Computed properties of Lu2Y2N3F3 (Pm)

Lu2Y2N3F3 was derived from La2Y2N3F3 (Pm; itself made from La2O3 by substitution) by replacing La by Lu.

How was it computed?
PBE: plane-wave DFT (VASP), gave the structure
HSE06@PBE: hybrid DFT (GPAW), at the PBE geometry
PET-MAD-S 1.6: machine-learned potential, relaxed for itself
r2SCAN: meta-GGA DFT (VASP), at the PBE geometry

Computing times, on virtual CPUs of a shared server
Method | k-points | One run
PBE (VASP) | 4×7×4 | not given
r2SCAN (VASP) | 4×7×4 | not given
HSE06@PBE (GPAW) | 3×4×2 | 3.2 min on 6 CPUs
PET-MAD-S 1.6 | n/a | under 1 s on 1 CPU
One run is the wall time to compute the 10-atom cell from scratch, at fixed geometry with those k-points, plus any analysis of its bands, orbitals and charges, which differs between methods.

The HSE06@PBE k-mesh misses a band edge, which was reached by a step of 0.11 eV along the PBE bands. PBE (VASP): With the Lu_3 pseudopotential, Lu's bonds to O and F come out up to about 1% shorter than in all-electron runs with the same functional, and volumes up to 4% smaller.

Where are the atoms?
The crystal is monoclinic, Pm (No. 6), with a = 5.912 Å, b = 3.588 Å, c = 6.884 Å, β = 91.8°. Its sites are N 1a (0.972, 0, 0.063), 1a (0.691, 0, 0.648), 1b (0.356, 1/2, 0.845); F 1b (0.608, 1/2, 0.209), 1a (0.356, 0, 0.331), 1b (0.008, 1/2, 0.425); Y 1a (0.307, 0, 0.669), 1b (0.742, 1/2, 0.848); Lu 1b (0.199, 1/2, 0.122), 1a (0.760, 0, 0.340).

What does the calculation predict?
Property | Method and value
Band gap (eV) | PBE gives 1.97, HSE06@PBE gives 3.11, r2SCAN gives 2.42
Formation energy (eV/atom) | PBE gives −2.540, PET-MAD-S 1.6 gives −2.792
Volume per atom (Å³) | PBE gives 14.60, PET-MAD-S 1.6 gives 14.43
Harmonic-mean electron mass (m_e) | PBE gives 0.461
Harmonic-mean hole mass (m_e) | PBE gives 0.91

In PBE the gap is indirect; the valence edge is mainly N p.

What is known of its stability?
At 0 K, PET-MAD-S 1.6 finds it unstable against strain.